Relaxed structures from a DFT study of interstitial N in GeO2 (P3121)

They can include metastable forms and reference structures, such as a clean host or a free molecule. Learned potentials proposed many of the starting structures, and made any amorphous part.

A periodic cell (Ge24NO48, charge +2, net moment 1 μB), relaxed in HSE06:
73
Lattice="-4.9875 -8.6387 0 -9.9751 0 0 0 0 -11.3487" pbc="T T T"
O -4.032 -4.658 -10.963
O -6.734 -0.326 -10.89
O -9.2 -4.799 -10.804
O -1.715 -0.435 -10.83
O -6.116 -2.911 -10.094
O -8.709 -7.389 -9.954
O -13.733 -7.268 -9.992
O -11.249 -3.042 -10.012
Ge -4.851 -3.965 -9.66
Ge -12.737 -8.616 -9.51
Ge -10.238 -4.345 -9.479
Ge -2.745 -0.101 -9.48
O -11.288 -5.626 -8.965
O -3.747 -1.442 -8.986
O -8.75 -1.314 -9.034
O -7.214 -5.399 -8.865
N -6.103 -5.506 -8.841
O -6.744 -8.431 -8.062
O -11.775 -8.24 -8.111
O -9.277 -3.88 -8.091
O -4.187 -3.911 -8.081
Ge -11.197 -6.692 -7.594
Ge -8.608 -2.343 -7.641
Ge -3.62 -2.353 -7.496
O -6.981 -2.6 -7.091
O -9.57 -6.915 -7.028
O -1.999 -2.633 -6.972
O -4.591 -7.225 -6.759
Ge -6.245 -7.657 -6.627
O -12.073 -6.001 -6.258
O -9.467 -1.636 -6.277
O -4.511 -1.653 -6.201
O -7.09 -6.243 -6.109
Ge -11.033 -2.008 -5.677
Ge -6.167 -1.911 -5.705
Ge -8.778 -6.25 -5.643
Ge -3.655 -6.299 -5.583
O -1.669 -0.283 -5.294
O -4.342 -4.755 -5.196
O -9.279 -4.674 -5.156
O -6.793 -0.374 -5.203
O -8.866 -7.36 -4.291
O -6.285 -2.968 -4.33
O -11.188 -2.906 -4.224
O -13.683 -7.268 -4.142
Ge -7.732 -8.537 -3.761
Ge -5.27 -4.271 -3.798
Ge -7.7 0 -3.761
Ge -10.213 -4.281 -3.728
O -3.59 -1.343 -3.397
O -11.213 -5.622 -3.283
O -8.75 -1.298 -3.285
O -6.296 -5.548 -3.212
O -6.639 -8.169 -2.489
O -4.219 -3.862 -2.471
O -11.623 -8.276 -2.429
O -9.199 -3.908 -2.379
Ge -3.55 -2.351 -1.962
Ge -11.027 -6.722 -1.938
Ge -6.075 -6.63 -1.868
Ge -8.593 -2.351 -1.907
O -9.38 -6.963 -1.423
O -4.426 -6.871 -1.395
O -6.936 -2.569 -1.434
O -1.934 -2.607 -1.399
O -4.427 -1.619 -0.633
O -11.842 -6.082 -0.54
O -9.421 -1.707 -0.519
O -6.924 -6.106 -0.435
Ge -13.483 -6.284 -0.054
Ge -6.082 -1.809 -0.138
Ge -8.603 -6.334 -0.006
Ge -11.06 -1.965 -0.019

A periodic cell (Ge24NO48, charge +1), relaxed in HSE06:
73
Lattice="-4.9875 -8.6387 0 -9.9751 0 0 0 0 -11.3487" pbc="T T T"
O -9.32 -4.759 -10.87
O -4.136 -4.717 -10.909
O -6.77 -0.37 -10.862
O -1.735 -0.407 -10.861
O -8.777 -7.363 -10.018
O -13.744 -7.288 -9.951
O -11.277 -2.995 -9.976
O -6.14 -2.938 -10.01
Ge -4.985 -4.122 -9.553
Ge -12.714 -8.612 -9.457
Ge -10.257 -4.305 -9.469
Ge -2.757 -0.021 -9.516
O -7.355 -5.295 -9.024
O -11.272 -5.6 -8.92
O -8.748 -1.273 -8.935
O -3.738 -1.324 -8.936
N -6.233 -5.446 -8.744
O -6.707 -8.241 -8.155
O -11.692 -8.221 -8.105
O -9.254 -3.867 -8.11
O -4.116 -3.89 -8.084
Ge -11.087 -6.685 -7.572
Ge -8.605 -2.348 -7.572
Ge -3.551 -2.329 -7.52
Ge -6.055 -6.891 -7.339
O -9.437 -6.912 -7.07
O -6.957 -2.638 -7.081
O -4.396 -7.024 -6.96
O -1.919 -2.559 -7.016
O -11.911 -6.048 -6.172
O -9.414 -1.701 -6.172
O -4.467 -1.717 -6.188
O -6.969 -6.11 -6.112
Ge -6.116 -1.979 -5.697
Ge -13.52 -6.294 -5.594
Ge -8.651 -6.298 -5.645
Ge -11.045 -1.932 -5.63
O -6.749 -0.447 -5.186
O -1.693 -0.373 -5.155
O -4.246 -4.774 -5.149
O -9.225 -4.744 -5.149
O -8.794 -7.387 -4.304
O -11.216 -3.005 -4.275
O -6.251 -3.043 -4.327
O -13.692 -7.354 -4.235
Ge -10.216 -4.333 -3.772
Ge -5.235 -4.336 -3.775
Ge -7.706 -0.064 -3.782
Ge -2.723 -0.002 -3.783
O -11.256 -5.641 -3.289
O -8.749 -1.348 -3.268
O -3.711 -1.347 -3.317
O -6.271 -5.619 -3.231
O -11.674 -8.295 -2.43
O -6.751 -8.22 -2.397
O -9.221 -3.949 -2.397
O -4.242 -3.914 -2.409
Ge -11.088 -6.737 -1.946
Ge -6.136 -6.687 -1.864
Ge -8.616 -2.404 -1.89
Ge -3.607 -2.375 -1.921
O -9.439 -6.947 -1.442
O -4.492 -6.942 -1.359
O -6.97 -2.623 -1.372
O -1.982 -2.63 -1.373
O -4.467 -1.667 -0.571
O -11.916 -6.112 -0.545
O -6.984 -6.056 -0.467
O -9.457 -1.74 -0.518
Ge -6.112 -1.876 -0.063
Ge -13.551 -6.309 -0.035
Ge -8.664 -6.28 -0.043
Ge -11.102 -1.957 -0.018

A periodic cell (Ge24NO48, net moment 1 μB), relaxed in HSE06:
73
Lattice="-4.9875 -8.6387 0 -9.9751 0 0 0 0 -11.3487" pbc="T T T"
Ge -8.631 -6.261 -11.33
O -9.362 -4.749 -10.884
O -4.129 -4.697 -10.883
O -6.752 -0.39 -10.854
O -1.714 -0.398 -10.821
O -8.868 -7.466 -10.086
O -13.719 -7.297 -9.963
O -11.279 -3 -9.973
O -6.133 -2.95 -9.977
Ge -12.7 -8.618 -9.46
Ge -10.254 -4.304 -9.457
Ge -5.084 -4.245 -9.505
Ge -2.766 -0.01 -9.484
O -7.431 -5.427 -9.17
O -11.261 -5.614 -8.922
O -8.737 -1.28 -8.941
O -3.745 -1.335 -8.944
N -6.217 -5.538 -8.843
O -11.697 -8.225 -8.093
O -6.778 -8.238 -8.092
O -4.106 -3.929 -8.101
O -9.318 -3.848 -8.064
Ge -11.093 -6.686 -7.564
Ge -3.567 -2.37 -7.555
Ge -8.615 -2.345 -7.568
Ge -6.071 -6.782 -7.47
O -6.974 -2.628 -7.063
O -4.433 -7.035 -6.979
O -9.454 -6.925 -7.047
O -1.934 -2.57 -7.02
O -11.939 -6.045 -6.181
O -4.466 -1.751 -6.202
O -9.426 -1.677 -6.176
O -6.945 -6.114 -6.121
Ge -8.61 -6.293 -5.663
Ge -6.109 -1.984 -5.694
Ge -13.561 -6.305 -5.633
Ge -11.061 -1.924 -5.647
O -4.252 -4.777 -5.152
O -9.2 -4.742 -5.153
O -6.722 -0.445 -5.172
O -1.703 -0.385 -5.131
O -8.778 -7.367 -4.302
O -11.203 -3.004 -4.292
O -6.25 -3.042 -4.318
O -13.677 -7.343 -4.245
Ge -7.714 -8.631 -3.774
Ge -10.193 -4.322 -3.784
Ge -5.23 -4.339 -3.777
Ge -7.675 -0.032 -3.774
O -11.235 -5.616 -3.279
O -3.725 -1.33 -3.3
O -6.263 -5.618 -3.222
O -8.718 -1.308 -3.239
O -11.629 -8.259 -2.436
O -6.747 -8.219 -2.387
O -9.198 -3.916 -2.416
O -4.226 -3.91 -2.42
Ge -11.05 -6.701 -1.926
Ge -6.131 -6.687 -1.852
Ge -8.596 -2.383 -1.875
Ge -3.604 -2.371 -1.912
O -9.4 -6.869 -1.432
O -4.483 -6.933 -1.355
O -1.972 -2.602 -1.375
O -6.958 -2.619 -1.349
O -4.46 -1.668 -0.567
O -11.918 -6.095 -0.547
O -6.966 -6.048 -0.46
O -9.458 -1.732 -0.51
Ge -13.555 -6.277 -0.024
Ge -6.087 -1.908 -0.019
Ge -1.129 -1.946 0.001

A periodic cell (Ge24NO48, charge -1), relaxed in HSE06:
73
Lattice="-4.9875 -8.6387 0 -9.9751 0 0 0 0 -11.3487" pbc="T T T"
Ge -1.132 -1.829 -11.26
Ge -8.502 -6.276 -11.228
O -4.171 -4.687 -10.875
O -9.248 -4.728 -10.85
O -6.76 -0.459 -10.842
O -1.655 -0.281 -10.7
O -9.086 -7.66 -10.287
O -13.609 -7.265 -9.958
O -6.308 -3.093 -10.022
O -11.224 -2.969 -9.947
O -7.401 -6.307 -9.458
Ge -5.259 -4.393 -9.522
Ge -10.192 -4.284 -9.475
Ge -12.653 -8.612 -9.45
Ge -7.757 -8.417 -9.4
N -6.112 -5.894 -9.017
O -3.709 -1.243 -8.96
O -11.216 -5.575 -8.914
O -8.736 -1.223 -8.893
O -4.281 -3.897 -8.152
O -11.633 -8.216 -8.092
O -9.199 -3.865 -8.103
O -6.792 -8.338 -7.896
Ge -3.621 -2.357 -7.653
Ge -11.038 -6.668 -7.578
Ge -8.613 -2.33 -7.557
Ge -6.033 -6.823 -7.475
O -9.397 -6.892 -7.062
O -2.012 -2.666 -7.047
O -6.978 -2.574 -7.034
O -4.395 -7.038 -6.933
O -11.878 -6.045 -6.185
O -6.89 -6.042 -6.151
O -9.491 -1.724 -6.187
O -4.458 -1.732 -6.239
Ge -8.541 -6.26 -5.679
Ge -6.079 -1.95 -5.682
Ge -1.167 -1.971 -5.701
Ge -13.502 -6.283 -5.629
O -9.164 -4.724 -5.151
O -4.154 -4.729 -5.175
O -6.691 -0.424 -5.122
O -1.725 -0.434 -5.123
O -8.722 -7.34 -4.323
O -11.251 -3.045 -4.333
O -6.194 -3.034 -4.321
O -13.606 -7.285 -4.215
Ge -7.701 -8.626 -3.764
Ge -10.196 -4.318 -3.804
Ge -5.147 -4.318 -3.804
Ge -12.611 -8.617 -3.717
O -11.197 -5.63 -3.281
O -6.137 -5.647 -3.308
O -3.747 -1.28 -3.24
O -8.712 -1.231 -3.212
O -11.572 -8.216 -2.382
O -6.695 -8.21 -2.41
O -4.154 -3.893 -2.437
O -9.248 -3.843 -2.432
Ge -10.968 -6.654 -1.874
Ge -6.069 -6.671 -1.897
Ge -8.637 -2.33 -1.863
Ge -3.597 -2.347 -1.868
O -9.319 -6.745 -1.419
O -6.989 -2.603 -1.39
O -4.441 -6.948 -1.344
O -1.966 -2.482 -1.307
O -11.905 -6.011 -0.552
O -6.931 -5.934 -0.602
O -4.5 -1.752 -0.517
O -9.463 -1.676 -0.48
Ge -13.536 -6.239 -0.015
Ge -6.134 -1.987 -0.006

A periodic cell (Ge24NO48, charge -2, net moment 1 μB), relaxed in HSE06:
73
Lattice="-4.9875 -8.6387 0 -9.9751 0 0 0 0 -11.3487" pbc="T T T"
Ge -8.696 -6.258 -11.334
O -4.396 -5.049 -10.911
O -9.345 -4.691 -10.934
O -6.664 -0.511 -10.814
O -2.285 -0.377 -10.813
O -11.044 -2.559 -10.053
O -6.198 -3.104 -9.981
O -8.964 -7.191 -9.862
O -13.55 -7.28 -9.769
Ge -10.238 -4.017 -9.596
Ge -5.214 -4.469 -9.527
Ge -12.52 -8.596 -9.406
Ge -7.994 -8.548 -9.348
O -11.314 -5.255 -8.945
O -6.337 -5.608 -8.847
O -8.537 -1.214 -8.765
O -3.987 -1.206 -8.72
O -4.154 -3.986 -8.212
O -9.172 -3.824 -8.21
O -6.861 -8.197 -8.056
O -11.455 -8.062 -8.143
Ge -11.079 -6.428 -7.688
Ge -3.628 -2.463 -7.581
Ge -6.17 -6.7 -7.515
Ge -8.53 -2.388 -7.506
O -9.437 -6.632 -7.149
O -1.959 -2.663 -7.119
O -4.523 -6.928 -7.035
O -6.945 -2.785 -6.914
O -11.989 -5.993 -6.249
O -9.476 -1.785 -6.163
O -6.962 -6.059 -6.096
O -4.397 -2.019 -6.084
Ge -13.595 -6.327 -5.667
Ge -8.638 -6.197 -5.679
Ge -11.136 -2.017 -5.707
Ge -6.038 -2.159 -5.559
O -1.863 -0.492 -5.277
O -6.646 -0.578 -5.178
O -9.269 -4.692 -5.106
O -4.24 -4.871 -4.983
O -13.704 -7.56 -4.455
O -8.886 -7.395 -4.45
O -11.297 -3.052 -4.31
O -6.181 -3.138 -4.152
Ge -7.795 -8.629 -3.889
Ge -7.663 -0.138 -3.834
Ge -10.279 -4.34 -3.725
Ge -5.155 -4.439 -3.534
O -8.662 -1.446 -3.28
O -11.295 -5.641 -3.193
O -3.823 -1.234 -3.239
O -6.338 -5.587 -3.052
O -6.718 -8.198 -2.642
O -11.676 -8.307 -2.484
O -9.234 -3.976 -2.397
O -4.002 -3.81 -2.385
Ge -8.5 -2.491 -1.883
Ge -3.463 -2.249 -1.854
Ge -11.187 -6.764 -1.84
Ge -6.029 -6.846 -1.759
O -4.271 -6.477 -1.841
O -9.527 -6.961 -1.355
O -6.837 -2.718 -1.415
O -1.784 -2.2 -1.408
O -7.066 -6.063 -0.504
O -4.416 -1.781 -0.467
N -5.255 -8.094 -0.401
O -12.06 -6.392 -0.407
O -9.204 -1.879 -0.45
Ge -13.812 -6.669 -0.09
Ge -0.905 -1.332 -0.088
Ge -6.059 -2.048 -0.007

A periodic cell (Ge24NO48, charge -3), relaxed in HSE06:
73
Lattice="-4.9875 -8.6387 0 -9.9751 0 0 0 0 -11.3487" pbc="T T T"
Ge -8.85 -6.179 -11.346
Ge -11.008 -1.79 -11.284
Ge -13.415 -6.232 -11.249
O -9.792 -4.783 -10.897
O -6.646 -0.528 -10.779
O -1.648 -0.224 -10.821
N -2.927 -4.763 -10.152
O -8.716 -7.238 -9.957
O -5.818 -3.062 -10.026
O -13.641 -7.483 -9.942
O -11.23 -2.7 -9.856
Ge -4.663 -4.389 -9.675
Ge -11.068 -4.497 -9.623
Ge -7.671 -8.515 -9.461
Ge -7.685 -0.153 -9.418
O -5.858 -5.61 -9.057
O -11.065 -6.174 -8.979
O -8.719 -1.504 -9.02
O -3.725 -1.165 -8.933
O -9.86 -4.036 -8.159
O -6.713 -8.097 -8.067
O -11.716 -8.531 -7.954
O -4.315 -3.79 -7.974
Ge -5.979 -6.568 -7.657
Ge -8.963 -2.631 -7.71
Ge -3.781 -2.229 -7.552
Ge -11.045 -6.978 -7.493
O -7.337 -2.951 -7.053
O -4.443 -6.984 -6.956
O -9.425 -7.145 -6.852
O -2.227 -2.358 -6.804
O -6.93 -5.888 -6.338
O -9.608 -1.735 -6.329
O -4.838 -1.602 -6.323
O -11.901 -6.173 -6.183
Ge -6.422 -2.113 -5.838
Ge -8.514 -6.206 -5.711
Ge -13.543 -6.293 -5.635
Ge -1.173 -1.811 -5.56
O -7.09 -0.596 -5.305
O -9.207 -4.669 -5.244
O -4.176 -4.744 -5.152
O -1.476 -0.226 -4.916
O -6.267 -3.079 -4.378
O -11.205 -2.992 -4.264
O -13.695 -7.298 -4.219
O -8.476 -7.069 -4.208
Ge -10.159 -4.311 -3.822
Ge -5.122 -4.244 -3.764
Ge -7.8 -0.077 -3.818
Ge -7.442 -8.305 -3.552
O -11.114 -5.691 -3.38
O -3.525 -1.022 -3.264
O -8.801 -1.349 -3.208
O -5.986 -5.487 -2.978
O -11.536 -8.379 -2.666
O -3.964 -3.658 -2.613
O -9.174 -3.928 -2.433
O -6.613 -7.905 -2.129
Ge -11.019 -6.837 -2.049
Ge -3.439 -2.155 -1.961
Ge -8.56 -2.41 -1.837
O -9.441 -7.087 -1.396
Ge -5.864 -6.356 -1.405
O -6.891 -2.605 -1.389
O -1.828 -2.4 -1.373
O -4.305 -7.192 -1.22
O -11.852 -6.234 -0.704
O -4.389 -1.606 -0.624
O -7.289 -5.73 -0.542
O -9.345 -1.737 -0.454
O -4.928 -5.17 -0.138
Ge -5.968 -2.01 -0.013

A periodic cell (Ge24NO48, charge +5), relaxed in HSE06:
73
Lattice="-4.9875 -8.6387 0 -9.9751 0 0 0 0 -11.3487" pbc="T T T"
Ge -4.727 -6.45 -11.315
Ge -1.242 -1.839 -11.316
Ge -6.192 -1.823 -11.25
O -9.76 -4.995 -11.12
O -6.848 -0.259 -10.864
O -4.456 -4.801 -10.844
O -2.116 -0.331 -10.835
O -8.668 -7.212 -10.058
O -14.146 -7.418 -10.003
O -11.462 -2.93 -9.98
O -6.323 -2.876 -9.86
Ge -12.892 -8.535 -9.531
Ge -5.347 -4.24 -9.438
Ge -7.934 -8.525 -9.175
O -6.322 -5.572 -8.86
O -8.794 -1.261 -8.932
O -11.476 -5.352 -8.682
O -3.941 -1.199 -8.745
Ge -11.023 -3.699 -8.5
O -11.843 -8.064 -8.214
O -6.676 -8.234 -8.058
O -4.201 -3.911 -8.146
O -9.396 -3.733 -7.96
Ge -8.534 -2.259 -7.554
Ge -6.089 -6.667 -7.537
Ge -11.227 -6.64 -7.496
Ge -3.782 -2.386 -7.491
O -1.966 -2.722 -7.19
O -6.921 -2.641 -7.066
O -9.543 -6.882 -7.036
O -4.459 -6.889 -6.977
O -9.425 -1.635 -6.162
O -6.959 -6.207 -6.089
O -11.947 -6.13 -5.979
O -4.463 -1.809 -6.023
Ge -8.633 -6.202 -5.725
Ge -11.027 -2.03 -5.714
Ge -6.171 -1.962 -5.655
Ge -3.664 -6.146 -5.639
O -1.959 -0.587 -5.397
O -6.893 -0.406 -5.322
O -4.21 -4.589 -5.156
O -9.063 -4.672 -5.069
O -11.254 -3.101 -4.375
O -8.77 -7.401 -4.248
O -13.8 -7.281 -4.156
O -6.348 -2.931 -4.222
Ge -2.601 -0.145 -3.868
Ge -5.239 -4.187 -3.784
Ge -7.613 -0.017 -3.804
Ge -10.102 -4.243 -3.729
O -6.045 -5.68 -3.369
O -10.819 -5.726 -3.139
O -8.777 -1.055 -3.087
O -3.775 -1.1 -3.061
Ge -10.002 -7.226 -2.872
O -6.337 -8.318 -2.753
Ge -5.147 -7.045 -2.83
O -11.301 -8.338 -2.696
O -4.252 -3.827 -2.41
O -9.331 -3.692 -2.284
Ge -3.717 -2.322 -1.784
Ge -8.656 -2.184 -1.756
O -4.038 -6.952 -1.503
O -9.019 -7.202 -1.448
O -2.048 -2.553 -1.315
O -7.047 -2.517 -1.251
O -6.422 -6.46 -0.509
O -11.825 -5.472 -0.411
O -4.531 -1.652 -0.408
O -9.581 -1.542 -0.398
Ge -7.822 -7.393 -0.24
N -10.8 -5.235 -0.076

A periodic cell (Ge24NO48, charge +5), relaxed in HSE06:
73
Lattice="-4.9875 -8.6387 0 -9.9751 0 0 0 0 -11.3487" pbc="T T T"
Ge -8.355 -6.173 -11.291
Ge -5.943 -1.999 -11.333
O -8.754 -4.534 -10.906
N -12.43 -5.475 -10.758
Ge -5.065 -7.063 -10.745
O -4.159 -5.36 -10.658
O -6.759 -0.594 -10.712
O -1.482 -0.186 -10.739
O -11.014 -2.953 -10.187
O -6.077 -3.254 -10.102
O -8.699 -7.283 -10.009
O -11.981 -5.604 -9.705
Ge -9.454 -3.529 -9.681
O -14.077 -7.93 -9.589
Ge -2.8 -0.033 -9.493
Ge -5.098 -4.461 -9.397
Ge -7.853 -0.488 -9.388
O -5.98 -6.01 -9.094
O -3.731 -1.444 -9.133
O -8.592 -2.073 -8.935
O -9.384 -4.239 -8.071
O -6.901 -8.354 -8.03
O -4.204 -3.985 -8.023
O -6.892 -0.074 -8
Ge -3.645 -2.368 -7.64
Ge -6.236 -6.862 -7.49
Ge -8.726 -2.929 -7.108
O -2.028 -2.557 -7.077
O -9.74 -7.228 -6.786
O -7.039 -2.917 -6.788
Ge -11.415 -7.681 -6.728
O -4.72 -7.053 -6.721
O -7.255 -5.93 -6.434
O -4.586 -1.608 -6.377
O -12.173 -6.223 -6.223
O -9.533 -1.677 -6.242
Ge -8.844 -6.115 -5.813
Ge -1.243 -1.749 -5.77
Ge -6.1 -2.003 -5.658
Ge -3.804 -6.176 -5.537
O -9.275 -4.443 -5.425
O -6.733 -0.275 -5.326
O -1.9 -0.183 -5.34
O -4.326 -4.583 -5.135
O -11.285 -2.713 -4.309
O -8.814 -7.055 -4.167
O -13.692 -7.138 -4.058
O -6.146 -2.767 -4.117
Ge -10.155 -3.947 -3.912
Ge -7.695 -8.511 -3.85
Ge -12.567 -8.407 -3.717
Ge -5.135 -4.118 -3.652
O -10.957 -5.428 -3.451
O -3.809 -1.065 -3.28
O -8.505 -1.103 -3.204
O -6.101 -5.47 -3.111
Ge -10.093 -6.756 -2.784
O -11.215 -8.062 -2.686
O -6.633 -8.149 -2.555
O -9.043 -3.705 -2.615
O -4.045 -3.735 -2.371
Ge -5.822 -6.741 -2.003
Ge -8.373 -2.264 -1.913
Ge -3.535 -2.145 -1.922
O -1.851 -2.256 -1.504
O -9.08 -6.719 -1.415
O -6.763 -2.609 -1.392
O -4.482 -7.338 -1.057
O -12.154 -5.402 -0.517
O -9.248 -1.711 -0.481
O -4.327 -1.593 -0.468
O -6.588 -6.276 -0.339
Ge -10.953 -1.75 -0.123

A periodic cell (Ge24NO48, charge +4, net moment 1 μB), relaxed in HSE06:
73
Lattice="-4.9875 -8.6387 0 -9.9751 0 0 0 0 -11.3487" pbc="T T T"
Ge -8.293 -6.129 -11.32
Ge -3.992 -6.623 -11.095
O -8.735 -4.481 -10.953
O -1.721 -0.354 -10.866
O -6.772 -0.538 -10.789
O -4.161 -5.003 -10.591
N -11.341 -5.972 -10.421
O -11.035 -3.05 -10.178
O -8.707 -7.214 -10.033
O -6.195 -3.097 -10.024
O -13.94 -7.785 -9.823
Ge -9.42 -3.482 -9.73
Ge -7.789 -8.622 -9.539
Ge -5.255 -4.382 -9.355
Ge -7.823 -0.431 -9.431
O -11.614 -5.871 -9.305
O -3.846 -1.297 -9.082
O -8.668 -1.945 -8.962
O -6.341 -5.649 -8.889
O -6.872 -8.271 -8.097
O -9.328 -4.168 -8.106
O -4.289 -3.884 -8.011
O -6.891 -0.023 -8.025
Ge -3.689 -2.296 -7.664
Ge -6.3 -6.744 -7.53
Ge -8.726 -2.828 -7.171
O -2.052 -2.484 -7.128
O -4.71 -6.977 -6.891
O -7.049 -2.852 -6.828
Ge -11.405 -7.681 -6.705
O -9.73 -7.245 -6.738
O -12.172 -6.212 -6.251
O -4.579 -1.574 -6.325
O -7.218 -6.046 -6.212
O -9.557 -1.677 -6.205
Ge -1.283 -1.761 -5.769
Ge -8.841 -6.165 -5.714
Ge -6.101 -1.998 -5.658
Ge -3.835 -6.175 -5.634
O -9.325 -4.508 -5.386
O -6.766 -0.283 -5.333
O -1.906 -0.204 -5.279
O -4.348 -4.592 -5.176
O -11.35 -2.776 -4.345
O -13.754 -7.18 -4.187
O -8.857 -7.126 -4.088
O -6.197 -2.8 -4.143
Ge -10.22 -4 -3.91
Ge -7.688 -8.554 -3.775
Ge -12.645 -8.414 -3.739
Ge -5.217 -4.188 -3.711
O -11.023 -5.472 -3.421
O -3.8 -1.132 -3.252
O -6.198 -5.541 -3.234
O -8.581 -1.101 -3.197
O -11.3 -8.093 -2.687
Ge -10.156 -6.797 -2.742
O -9.104 -3.718 -2.624
O -6.614 -8.179 -2.486
O -4.154 -3.83 -2.398
Ge -5.941 -6.675 -1.957
Ge -8.462 -2.274 -1.907
Ge -3.572 -2.27 -1.931
O -1.896 -2.472 -1.527
O -4.308 -7.039 -1.377
O -9.191 -6.723 -1.353
O -6.841 -2.598 -1.403
O -9.359 -1.734 -0.487
O -4.363 -1.673 -0.499
O -6.616 -6.126 -0.436
O -11.963 -6.315 -0.053
Ge -1.108 -1.853 -0.124
Ge -5.987 -1.998 -0.009

A periodic cell (Ge24NO48, charge +5), relaxed in DD-RSH-CAM:
73
Lattice="-4.9875 -8.6387 0 -9.9751 0 0 0 0 -11.3487" pbc="T T T"
Ge -4.724 -6.493 -11.326
Ge -1.283 -1.839 -11.293
O -9.861 -4.993 -11.177
Ge -6.203 -1.851 -11.237
O -4.495 -4.862 -10.844
O -2.158 -0.355 -10.82
O -6.832 -0.314 -10.805
O -8.644 -7.226 -10.058
O -14.076 -7.431 -10.049
O -11.456 -2.912 -9.962
O -6.279 -2.918 -9.885
Ge -12.862 -8.528 -9.512
Ge -5.329 -4.268 -9.449
Ge -7.918 -8.521 -9.176
O -8.762 -1.212 -8.884
O -6.267 -5.562 -8.804
O -3.908 -1.163 -8.702
O -11.471 -5.318 -8.618
Ge -11.058 -3.675 -8.489
O -11.835 -7.998 -8.23
O -4.175 -3.87 -8.214
O -6.667 -8.197 -8.091
O -9.455 -3.658 -7.953
Ge -6.081 -6.673 -7.517
Ge -11.218 -6.615 -7.481
Ge -3.793 -2.382 -7.51
Ge -8.581 -2.225 -7.535
O -2.001 -2.717 -7.196
O -9.565 -6.841 -6.993
O -7.002 -2.638 -7.037
O -4.482 -6.887 -6.933
O -9.501 -1.623 -6.183
O -6.98 -6.269 -6.097
O -4.527 -1.871 -6.071
O -11.965 -6.176 -5.982
Ge -8.624 -6.219 -5.707
Ge -11.071 -2.053 -5.732
Ge -6.203 -2.007 -5.661
Ge -3.654 -6.177 -5.627
O -2.033 -0.664 -5.383
O -6.926 -0.484 -5.288
O -4.198 -4.641 -5.15
O -9.024 -4.712 -5.035
O -11.214 -3.161 -4.442
O -6.312 -2.989 -4.259
O -8.745 -7.398 -4.243
O -13.753 -7.285 -4.159
Ge -2.592 -0.129 -3.878
Ge -5.201 -4.205 -3.801
Ge -7.58 -0.003 -3.795
Ge -10.058 -4.23 -3.742
O -5.963 -5.679 -3.35
O -10.701 -5.7 -3.094
O -3.721 -1.055 -3.018
O -8.732 -0.957 -2.999
Ge -9.943 -7.212 -2.869
Ge -5.099 -7.058 -2.854
O -11.248 -8.287 -2.765
O -6.298 -8.299 -2.843
O -4.234 -3.761 -2.467
O -9.345 -3.584 -2.336
Ge -3.726 -2.293 -1.791
Ge -8.686 -2.126 -1.731
O -8.956 -7.253 -1.469
O -4.051 -6.947 -1.512
O -2.098 -2.533 -1.267
O -7.11 -2.478 -1.207
O -6.4 -6.569 -0.485
O -11.891 -5.433 -0.462
O -4.582 -1.673 -0.447
O -9.648 -1.547 -0.402
Ge -7.824 -7.421 -0.225
N -10.88 -5.214 -0.14

A periodic cell (Ge24NO48, charge +3), relaxed in DD-RSH-CAM:
73
Lattice="-4.9875 -8.6387 0 -9.9751 0 0 0 0 -11.3487" pbc="T T T"
Ge -8.406 -6.106 -11.296
Ge -5.995 -2.063 -11.345
Ge -13.668 -6.579 -11.138
O -8.724 -4.458 -10.865
O -1.731 -0.352 -10.863
N -11.122 -6.086 -10.657
O -6.727 -0.621 -10.747
O -4.187 -5.047 -10.601
O -11.011 -2.957 -10.192
O -8.662 -7.219 -10.023
O -6.14 -3.151 -10.035
O -13.888 -7.807 -9.937
Ge -9.481 -3.499 -9.698
O -11.58 -6.052 -9.597
Ge -7.754 -8.598 -9.54
Ge -7.803 -0.384 -9.462
Ge -5.213 -4.43 -9.376
O -3.779 -1.266 -9.063
O -8.659 -1.903 -9.003
O -6.329 -5.587 -8.785
O -6.857 -8.228 -8.117
O -9.389 -4.033 -8.056
O -4.27 -3.849 -8.063
O -6.961 -0.042 -7.997
Ge -3.696 -2.288 -7.685
Ge -6.324 -6.726 -7.504
Ge -8.739 -2.631 -7.288
O -2.109 -2.431 -7.06
O -4.768 -6.968 -6.84
O -7.135 -2.792 -6.785
Ge -11.421 -7.702 -6.72
O -9.773 -7.274 -6.66
O -4.642 -1.604 -6.393
O -12.218 -6.285 -6.244
O -7.277 -6.135 -6.189
O -9.62 -1.629 -6.243
Ge -8.868 -6.222 -5.651
Ge -6.117 -2.005 -5.67
Ge -1.3 -1.754 -5.729
Ge -3.85 -6.228 -5.614
O -9.365 -4.622 -5.291
O -6.766 -0.309 -5.35
O -1.926 -0.24 -5.186
O -4.348 -4.672 -5.135
O -11.293 -2.803 -4.357
O -13.727 -7.251 -4.213
O -6.122 -2.823 -4.186
O -8.88 -7.141 -4.043
Ge -10.224 -4.04 -3.883
Ge -12.622 -8.46 -3.776
Ge -7.687 -8.503 -3.71
Ge -5.185 -4.2 -3.7
O -11.03 -5.469 -3.344
O -8.493 -1.159 -3.225
O -3.756 -1.091 -3.187
O -6.143 -5.499 -3.14
O -11.286 -8.111 -2.765
Ge -10.2 -6.803 -2.699
O -9.14 -3.692 -2.611
O -6.636 -8.072 -2.457
O -4.104 -3.775 -2.454
Ge -8.465 -2.28 -1.915
Ge -3.563 -2.251 -1.916
Ge -5.967 -6.61 -1.84
O -1.909 -2.406 -1.5
O -9.213 -6.714 -1.356
O -6.879 -2.604 -1.371
O -4.37 -6.982 -1.311
O -9.377 -1.69 -0.561
O -4.402 -1.732 -0.515
O -6.762 -6.045 -0.431
O -11.939 -6.393 -0.277
Ge -1.083 -1.799 -0.14
